Relaxed structures: Pt4SeS7

Sheets with different numbers of (0001) layers were taken from layered Pt4SeS7, stacked as in the bulk. Each sheet stands free in vacuum, and its atoms and in-plane lattice relaxed.

A sheet of Pt4SeS7 (P3m1), 1 layer, relaxed in PBE+D3(BJ) (VASP):
12
Lattice="7.111 0 0 -3.5555 6.1583 0 0 0 15.6077" pbc="T T F"
Se 3.556 4.106 6.45
S 1.773 1.029 6.617
S 5.338 1.029 6.617
S 0 4.1 6.617
Pt 0 0.02 7.848
Pt 3.556 0 7.841
Pt -1.761 3.069 7.848
Pt 1.761 3.069 7.848
S 0 2.053 9.131
S 3.556 2.057 9.066
S -1.781 5.13 9.066
S 1.781 5.13 9.066

A sheet of Pt4SeS7 (P3m1), 2 layers, relaxed in PBE+D3(BJ) (VASP):
24
Lattice="7.1507 0 0 -3.5754 6.1927 0 0 0 20.3211" pbc="T T F"
Se 3.575 4.128 6.397
S 1.778 1.038 6.564
S 5.372 1.038 6.564
S 0 4.118 6.564
Pt 0 0.02 7.795
Pt 3.575 0 7.78
Pt -1.77 3.086 7.795
Pt 1.77 3.086 7.795
S 3.575 2.064 8.98
S -1.787 5.161 8.98
S 1.787 5.161 8.98
S 0 2.064 9.051
Se 3.575 4.128 11.261
S 1.782 1.035 11.413
S 5.368 1.035 11.413
S 0 4.122 11.413
Pt 0 0.022 12.616
Pt 3.575 0 12.606
Pt -1.768 3.085 12.616
Pt 1.768 3.085 12.616
S 3.575 2.069 13.829
S -1.792 5.158 13.829
S 1.792 5.158 13.829
S 0 2.064 13.906

A sheet of Pt4SeS7 (P3m1), 3 layers, relaxed in PBE+D3(BJ) (VASP):
36
Lattice="7.1676 0 0 -3.5838 6.2073 0 0 0 25.0346" pbc="T T F"
Se 3.584 4.138 6.4
S 1.782 1.04 6.568
S 5.386 1.04 6.568
S 0 4.126 6.568
Pt 0 0.02 7.795
Pt 3.584 0 7.78
Pt -1.775 3.094 7.795
Pt 1.775 3.094 7.795
S 0 2.069 9.046
S 3.584 2.069 8.974
S -1.792 5.173 8.974
S 1.792 5.173 8.974
Se 3.584 4.138 11.203
S 1.783 1.04 11.354
S 5.385 1.04 11.354
S 0 4.128 11.354
Pt 3.584 0 12.546
Pt 0 0.023 12.563
Pt -1.772 3.092 12.563
Pt 1.772 3.092 12.563
S 3.584 2.069 13.75
S -1.792 5.173 13.75
S 1.792 5.173 13.75
S 0 2.069 13.831
Se 3.584 4.138 15.982
S 1.786 1.038 16.132
S 5.381 1.038 16.132
S 0 4.132 16.132
Pt 0 0.023 17.329
Pt 3.584 0 17.319
Pt -1.772 3.092 17.329
Pt 1.772 3.092 17.329
S 3.584 2.074 18.538
S -1.796 5.17 18.538
S 1.796 5.17 18.538
S 0 2.069 18.615
